Relaxed structures: WMoP2I2

In WMoP2I2, every P atom was replaced by As, Sb or Bi. Each began in the structure of WMoP2I2, and the atoms and the lattice relaxed within its symmetry.

WMoP2I2 (P-6m2), unstable to distortion according to a learned potential, relaxed in rev-vdW-DF2 (VASP):
{"group": "P-6m2", "cell": {"a": 3.375, "c": 12.363}, "sites": [["I", "2i", "2/3", "1/3", 0.3357], ["Mo", "1e", "2/3", "1/3", 0], ["P", "2h", "1/3", "2/3", 0.1185], ["W", "1d", "1/3", "2/3", 0.5]]}

WMoAs2I2 (P-6m2), unstable to distortion according to a learned potential, relaxed in rev-vdW-DF2 (VASP):
{"group": "P-6m2", "cell": {"a": 3.384, "c": 12.906}, "sites": [["As", "2h", "1/3", "2/3", 0.1279], ["I", "2i", "2/3", "1/3", 0.3432], ["Mo", "1e", "2/3", "1/3", 0], ["W", "1d", "1/3", "2/3", 0.5]]}

WMoSb2I2 (P-6m2), unstable to distortion according to a learned potential, relaxed in rev-vdW-DF2 (VASP):
{"group": "P-6m2", "cell": {"a": 3.393, "c": 14.414}, "sites": [["I", "2i", "2/3", "1/3", 0.3592], ["Mo", "1e", "2/3", "1/3", 0], ["Sb", "2h", "1/3", "2/3", 0.1365], ["W", "1d", "1/3", "2/3", 0.5]]}

WMoBi2I2 (P-6m2), unstable to distortion according to a learned potential, relaxed in rev-vdW-DF2 (VASP):
{"group": "P-6m2", "cell": {"a": 3.414, "c": 15.117}, "sites": [["Bi", "2h", "1/3", "2/3", 0.1391], ["I", "2i", "2/3", "1/3", 0.3656], ["Mo", "1e", "2/3", "1/3", 0], ["W", "1d", "1/3", "2/3", 0.5]]}

WMoAs2I2 (P-6m2), held on the lattice of WMoP2I2, relaxed in rev-vdW-DF2 (VASP):
{"group": "P-6m2", "cell": {"a": 3.375, "c": 12.363}, "sites": [["As", "2h", "1/3", "2/3", 0.1308], ["I", "2i", "2/3", "1/3", 0.339], ["Mo", "1e", "2/3", "1/3", 0], ["W", "1d", "1/3", "2/3", 0.5]]}
